Trigonal CoCu4Si3 from first principles

The starting structure is that of Mn4FeGe3 (P-31m), with Fe replaced by Co, Mn replaced by Cu, and Ge replaced by Si.

Method
VASP relaxed the atoms and the lattice in PBE, with PBE PAW potentials (Si, Co, Cu), a 520 eV cutoff, Gaussian smearing of 0.1 eV and 5×5×6 k-points along the computed cell's own vectors. The spins are collinear and spin–orbit coupling is left out, so no moment has an orbital part. An atom's moment is the part within a sphere round it, so the atoms' moments needn't add up to the cell's.

Computing times, on virtual CPUs of a shared server
Method | k-points | Work | Runs | Total CPU time
PBE (VASP) | 5×5×6 | 1 cell of 16 atoms, relaxed | 3 | 39 min
A total includes any relaxation, mostly from another method's geometry, and further runs for band edges, spin states, other properties or references, whose cells and meshes can differ.

A machine-learned potential finds that the relaxed structure, once disturbed, distorts and gains about 67 meV per atom or more. The PBE formation energy is against the pure elements, each relaxed by the same method, and has no fitted corrections. In a test on known compounds, such values lay typically 0.05 eV per atom from measured enthalpies, and over 0.18 in one case of ten. It doesn't show whether the crystal is stable against other compounds.

Structure
The crystal is trigonal, P-31m (No. 162), with a = 6.888 Å, c = 4.860 Å. These and the sites are of the conventional cell, and the computed one has 16 atoms.

Element | Site | Position | Spin moment in PBE (μB)
Si | 6k | 0, 0.5939, 0.2699 | 0.00
Co | 2d | 1/3, 2/3, 1/2 | 0.00
Cu | 2c | 1/3, 2/3, 0 | 0.00
Cu | 6k | 0, 0.2222, 0.2413 | 0.00

Results
Net spin moment of the 16-atom cell: PBE gives 0.00 μB
Formation energy: PBE gives −0.037 eV/atom
Volume: PBE gives 12.48 Å³ per atom

In PBE the state given has no atom with a moment of 0.1 μB or more, and no gap or one of under 0.1 eV. Its spins started with sizes of 2.5 μB on Co. The crystal was first relaxed from a start with parallel spins, and one other pattern of signs was then tried at that geometry. That ended with much the same moments as the first. An order that wasn't tried may lie lower. The relaxation kept the symmetry of the atoms and their starting spins. Any distortions of under 0.02 Å were then averaged out.